Crystal record: K3Rh3Te5Se (Cm)

This crystal was built from KRhSe2 (R-3m) by replacing 83.3% of the Se by Te in an ordered pattern.

How was it computed?
The DFT code relaxed the cell in HSE06, with the DFT code's soft PAW datasets, plane waves to 420 eV, Gaussian smearing of 0.02 eV, and energies, forces and stresses corrected to twice the k-points along each axis by r2SCAN's change. That geometry also served for r2SCAN+SOC. A copy was also relaxed with r2SCAN.

Computing times, on virtual CPUs of a shared Intel Xeon server
Method | k-points | One run
HSE06 | 3×3×3 | 4.3 min on 2 CPUs
r2SCAN | 4×4×4 | 3.9 min on 2 CPUs
r2SCAN+SOC | 4×4×4 | 4.8 min on 4 CPUs
RS-DDH | 2×2×2 | 2.7 min on 1 CPU
One run is the wall time to compute the 12-atom cell from scratch, at fixed geometry with those k-points, plus any analysis of its bands, orbitals and charges, which differs between methods. One run of RS-DDH leaves out the run for its permittivity. Semilocal runs correct the energies, forces and stresses of HSE06 for a coarse k-mesh, and a single run's time leaves them out.

The HSE06 k-mesh is coarse, which can put its gap about 0.05 eV off.

Where are the atoms?
data_K3Rh3Te5Se
_symmetry_space_group_name_H-M 'Cm'
_symmetry_Int_Tables_number 8
_cell_length_a 7
_cell_length_b 12.129
_cell_length_c 8.007
_cell_angle_alpha 90
_cell_angle_beta 107.02
_cell_angle_gamma 90
loop_
_atom_site_label
_atom_site_fract_x
_atom_site_fract_y
_atom_site_fract_z
K1 0.3217 0.3402 0.9877
K2 0.3448 0 0.9952
Te1 0.0577 0.1659 0.6722
Se1 0.5547 0 0.6624
Te2 0.1134 0.3304 0.3362
Te3 0.1095 0 0.3364
Rh1 0.8293 0 0.5033
Rh2 0.338 0.1641 0.5051

What is known of its stability?
At 0 K, HSE06 finds no imaginary vibration at the zone centre. Its HSE06 energy of mixing from KRhSe2 and KRhTe2 in the R-3m structure is +11 meV/atom.

What does the calculation predict?
Band gap (eV): HSE06 gives 1.11, r2SCAN gives 0.83, r2SCAN+SOC gives 0.53
Formation energy (eV/atom): HSE06 gives −0.827, r2SCAN gives −0.746
Volume per atom (Å³): HSE06 gives 27.09, r2SCAN gives 27.26

In HSE06 the gap is indirect.